Crystal record: Ta2WCo5Ni4 (Pmm2)

Ta2WCo5Ni4 was built from Nb2WCo5Ni4 (Pmm2; itself made from NbCo3 by substitution) by replacing Nb by Ta.

How was it computed?
Structure relaxed by PBEsol in the program VASP. Also run on that structure: r2SCAN (VASP). Relaxed separately: the machine-learned potential SevenNet-l3i5.

Computing times, on virtual CPUs of a shared Intel Xeon server
Method | k-points | One run
PBEsol (VASP) | 9×10×3 | 2.6 min on 8 CPUs
r2SCAN (VASP) | 9×10×3 | 8.4 min on 6 CPUs
v2-sregTM (VASP) | 9×10×3 | 8.7 min on 6 CPUs
SevenNet-l3i5 | n/a | 1.3 s on 1 CPU
One run is the wall time to compute the 12-atom cell from scratch, at fixed geometry with those k-points, plus any analysis of its bands, orbitals and charges, which differs between methods.

The properties listed below are for a state with no moment on Co or Ni. The density of states is a broadened average over interpolated bands, and can be 20% or more from the value at the Fermi level itself.

What does the calculation predict?
Formation energy (eV/atom): PBEsol gives −0.239, SevenNet-l3i5 gives −0.176
Volume per atom (Å³): PBEsol gives 11.57, SevenNet-l3i5 gives 12.08
Bulk modulus (GPa): SevenNet-l3i5 gives 240
Density of states within 0.4 eV of E_F (states/eV per atom): PBEsol gives 0.63, r2SCAN gives 0.57

It has no band gap in PBEsol, and the states at the Fermi level are mainly Co d and Ni d.

What is known of its stability?
At 0 K, SevenNet-l3i5 finds no imaginary vibration in a supercell of 48 atoms.

Where are the atoms?
The crystal is orthorhombic, Pmm2 (No. 25), with a = 3.556 Å, b = 3.656 Å, c = 10.682 Å. Its sites are Co 1c (1/2, 0, 0.8276), 1c (1/2, 0, 0.5071), 1d (1/2, 1/2, 0.3352), 1b (0, 1/2, 0.1656), 1c (1/2, 0, 0.1655); Ni 1d (1/2, 1/2, 0.9963), 1b (0, 1/2, 0.8295), 1d (1/2, 1/2, 0.6680), 1b (0, 1/2, 0.5048); Ta 1a (0, 0, 0.0043), 1a (0, 0, 0.3298); W 1a (0, 0, 0.6662).